Relaxed structures: LiNO3

One point defect at a time was put into LiNO3: Li vacancy; N interstitial; O interstitial. The perfect cell has 30 atoms. Its lattice was held, and the atoms relaxed.

LiNO3 (R-3c), relaxed in r2SCAN:
{"group": "R-3c", "cell": {"a": 4.677, "c": 14.956}, "sites": [["Li", "6b", 0, 0, 0], ["N", "6a", 0, 0, 0.25], ["O", "18e", 0, 0.2674, 0.75]]}

LiNO3 (R-3c), relaxed in PBE:
{"group": "R-3c", "cell": {"a": 4.76, "c": 15.456}, "sites": [["Li", "6b", 0, 0, 0], ["N", "6a", 0, 0, 0.25], ["O", "18e", 0, 0.2651, 0.75]]}

A neutral Li vacancy in LiNO3 (R-3c), 30-atom cell, spin-polarized, relaxed in r2SCAN:
{"group": "P-1", "cell": {"a": 5.67, "b": 7.35, "c": 8.101, "alpha": 111.55, "beta": 103.78, "gamma": 104.27}, "sites": [["Li", "1c", 0, 0.5, 0], ["Li", "2i", 0.3329, 0.8323, 0.6702], ["Li", "2i", 0.3336, 0.334, 0.6662], ["N", "2i", 0.1645, 0.4219, 0.3346], ["N", "2i", 0.1716, 0.9165, 0.3359], ["N", "2i", 0.4986, 0.7502, 0.0019], ["O", "2i", 0.0108, 0.2605, 0.7534], ["O", "2i", 0.0682, 0.3419, 0.1597], ["O", "2i", 0.0785, 0.3292, 0.423], ["O", "2i", 0.2526, 0.0067, 0.5151], ["O", "2i", 0.2698, 0.0002, 0.2495], ["O", "2i", 0.3356, 0.0703, 0.9081], ["O", "2i", 0.3502, 0.5979, 0.4278], ["O", "2i", 0.4104, 0.6541, 0.0875], ["O", "2i", 0.4158, 0.66, 0.8232]]}

A neutral Li vacancy in LiNO3 (R-3c), 30-atom cell, spin-polarized, relaxed in PBE:
{"group": "P-1", "cell": {"a": 5.839, "b": 7.533, "c": 8.244, "alpha": 111.39, "beta": 103.61, "gamma": 105.07}, "sites": [["Li", "1c", 0, 0.5, 0], ["Li", "2i", 0.3328, 0.3321, 0.6659], ["Li", "2i", 0.3374, 0.8389, 0.6726], ["N", "2i", 0.1651, 0.421, 0.3375], ["N", "2i", 0.1716, 0.9114, 0.3358], ["N", "2i", 0.495, 0.7472, 0.9979], ["O", "2i", 0.0206, 0.746, 0.7479], ["O", "2i", 0.0786, 0.8311, 0.4289], ["O", "2i", 0.0963, 0.815, 0.1628], ["O", "2i", 0.2581, 0.5067, 0.2486], ["O", "2i", 0.2642, 0.5084, 0.515], ["O", "2i", 0.3241, 0.5666, 0.9138], ["O", "2i", 0.343, 0.0914, 0.4223], ["O", "2i", 0.4077, 0.1648, 0.8251], ["O", "2i", 0.4332, 0.1635, 0.0919]]}

A neutral N interstitial in LiNO3 (R-3c), 30-atom cell, spin-polarized, relaxed in r2SCAN:
31
Lattice="0 -2.7002 4.9855 0 5.4004 4.9855 -7.0153 -4.0503 0" pbc="T T T"
Li -6.968 -3.971 0.062
N -4.705 -2.659 1.23
O -5.96 -2.584 1.226
O -4.025 -1.608 1.239
O -1.706 0.156 1.271
Li -2.368 -1.273 2.57
N -6.964 -4.016 3.735
O -5.712 -3.995 3.727
O -5.336 -1.059 3.676
N -4.695 0.006 3.696
O -3.439 -0.034 3.723
O -0.596 1.104 3.699
O -2.919 -2.97 3.783
O -0.557 -1.055 3.777
Li -2.41 1.21 4.778
Li -4.603 -2.719 4.961
O -6.179 -2.327 6.166
N -2.317 -1.454 6.222
O -3.567 -1.431 6.234
O -1.684 -0.391 6.174
O -6.024 -0.129 6.208
O -4.153 1.633 6.195
N -6.663 -1.192 6.258
O -1.596 1.947 6.301
N -1.026 3.022 6.442
Li -0.015 0.036 7.418
Li -4.527 0.081 7.505
O -5.277 -1.592 8.68
O -2.914 0.266 8.711
N -2.291 1.351 8.781
O -1.045 1.344 8.855

A neutral N interstitial in LiNO3 (R-3c), 30-atom cell, spin-polarized, relaxed in PBE:
31
Lattice="0 -2.7481 5.1518 0 5.4961 5.1518 -7.1397 -4.1221 0" pbc="T T T"
Li -7.091 -4.013 0.091
N -4.81 -2.698 1.334
O -6.077 -2.62 1.277
O -4.127 -1.633 1.316
O -1.748 0.147 1.251
Li -2.421 -1.315 2.603
O -3.485 -0.048 3.836
O -0.579 1.108 3.755
N -7.08 -4.1 3.863
O -5.823 -4.088 3.895
O -2.961 -3.011 3.872
O -5.408 -1.068 3.873
O -0.576 -1.063 3.937
N -4.754 0.001 3.871
Li -2.382 1.315 4.656
Li -4.664 -2.781 5.193
O -1.642 1.983 6.247
O -6.297 -2.361 6.419
O -3.604 -1.441 6.442
N -2.34 -1.482 6.457
N -6.808 -1.229 6.517
O -1.685 -0.428 6.524
O -6.181 -0.146 6.543
O -4.253 1.691 6.545
N -1.101 3.034 6.58
Li -7.131 -4.135 7.695
Li -4.611 0.086 7.754
O -2.987 0.306 8.97
N -2.339 1.394 9.009
O -1.081 1.371 9.037
O -5.33 -1.632 9.057

A neutral O interstitial in LiNO3 (R-3c), 30-atom cell, relaxed in r2SCAN:
31
Lattice="0 -2.7002 4.9855 0 5.4004 4.9855 -7.0153 -4.0503 0" pbc="T T T"
Li -6.909 -3.929 0.128
O -5.852 -2.644 1.2
N -4.6 -2.694 1.273
O -3.946 -1.637 1.318
O -1.691 0.27 1.308
Li -2.14 -1.471 2.662
O -0.533 1.343 3.643
O -5.702 -3.862 3.683
N -6.95 -3.804 3.737
O -5.269 -1.057 3.738
O -3.166 -3.079 3.833
O -3.333 -0.087 3.771
N -4.586 -0.009 3.752
O -5.145 1.098 3.763
O -0.591 -0.786 3.9
Li -2.303 1.246 4.948
Li -4.706 -2.644 5.065
O -1.242 2.716 5.934
N -0.014 2.718 6.104
O -6.39 -2.41 6.154
O -6.418 -0.246 6.229
O -3.595 -1.391 6.255
N -2.34 -1.369 6.272
O -1.745 -0.268 6.267
O -4.023 1.597 6.281
Li -6.905 -4.031 7.317
Li -4.796 -0.067 7.419
O -1.321 1.171 8.476
O -0.803 2.422 8.503
N -2.665 1.224 8.702
O -3.207 0.129 8.751

A neutral O interstitial in LiNO3 (R-3c), 30-atom cell, relaxed in PBE:
31
Lattice="0 -2.7481 5.1518 0 5.4961 5.1518 -7.1397 -4.1221 0" pbc="T T T"
Li -7.055 -4.01 0.149
O -5.964 -2.712 1.236
N -4.699 -2.757 1.303
O -4.043 -1.691 1.349
O -1.723 0.284 1.358
Li -2.164 -1.49 2.825
O -5.821 -3.915 3.813
O -0.534 1.382 3.766
N -7.078 -3.85 3.862
O -5.334 -1.069 3.86
O -3.386 -0.08 3.905
N -4.652 -0.008 3.864
O -3.235 -3.138 3.956
O -0.609 -0.766 4.026
Li -2.34 1.261 5.128
Li -4.796 -2.674 5.224
O -1.245 2.748 6.153
N -0.007 2.752 6.313
O -6.498 -2.455 6.364
O -6.529 -0.272 6.429
O -3.642 -1.417 6.455
N -2.376 -1.394 6.482
O -1.776 -0.282 6.477
O -4.115 1.62 6.472
Li -7.021 -4.121 7.546
Li -4.87 -0.098 7.629
O -1.334 1.223 8.781
O -0.838 2.488 8.813
O -5.221 -1.644 8.995
O -3.258 0.146 9.03
N -2.727 1.254 8.996
